Monoclinic RbKSe6 from first principles

This crystal was built from RbKO6 (C2/m) by replacing O by Se.

We optimised the atoms and lattice with plane-wave r2SCAN in our DFT code, keeping the symmetry. For comparison we relaxed it with the hybrid HSE06 (our DFT code), PBEsol (our DFT code) and SG4 (VASP).

Computing times, on virtual CPUs of a shared Intel Xeon server
Method | k-points | One run
r2SCAN (our DFT code) | 7×7×5 | 4.8 min on 2 CPUs
PBEsol (our DFT code) | 7×7×5 | 3.6 min on 1 CPU
SG4 (VASP) | 7×7×5 | not given
r2SCAN (our DFT code, second run) | 7×7×5 | 2.9 min on 2 CPUs
HSE06 (our DFT code) | 6×6×4 | 2.7 min on 12 CPUs
One run is the wall time to compute the 8-atom cell from scratch, at fixed geometry with those k-points, plus any analysis of its bands, orbitals and charges, which differs between methods.

A machine-learned potential finds that this structure, once disturbed, distorts and gains at least 80 meV per atom. HSE06 tends to make a metal's bands too wide and its moments too large, so a GGA is often nearer to measurement. SG4 is a GGA for solids, built on the semiclassical atom's expansion to fourth order. The density of states is a broadened average over interpolated bands, and can be 20% or more from the value at the Fermi level itself.

The crystal is monoclinic (C2/m). Its primitive cell in POSCAR format:
RbKSe6
1.0
4.7315 -3.1726 -0.1137
4.7315 3.1726 -0.1137
-0.7629 0 8.5932
Se K Rb
6 1 1
Direct
0.1495 0.1495 0.378
0.8505 0.8505 0.622
0.173 0.173 0.6355
0.827 0.827 0.3645
0.4106 0.4106 0.0806
0.5894 0.5894 0.9194
0.5 0.5 0.5
0 0 0

At 0 K, r2SCAN finds it unstable, with imaginary vibration at the zone centre (down to 35i cm⁻¹).

Formation energy (eV/atom): r2SCAN gives −0.456, HSE06 gives −0.333, PBEsol gives −0.343
Volume per atom (Å³): r2SCAN gives 32.18, HSE06 gives 34.58, PBEsol gives 30.02, SG4 gives 30.58
Density of states at E_F (states/eV per atom): r2SCAN gives 0.92, HSE06 gives 0.78, PBEsol gives 0.80, SG4 gives 0.84
Highest phonon at Γ (cm⁻¹): r2SCAN gives 365, PBEsol gives 354

It has no band gap in r2SCAN, and the states at the Fermi level are mainly Se p. It has none in HSE06 either. The hybrid HSE06 in the program VASP has no result, as it failed a test of convergence. The machine-learned potential MACE-MPA-0 has no result, as it relaxes the crystal to another structure.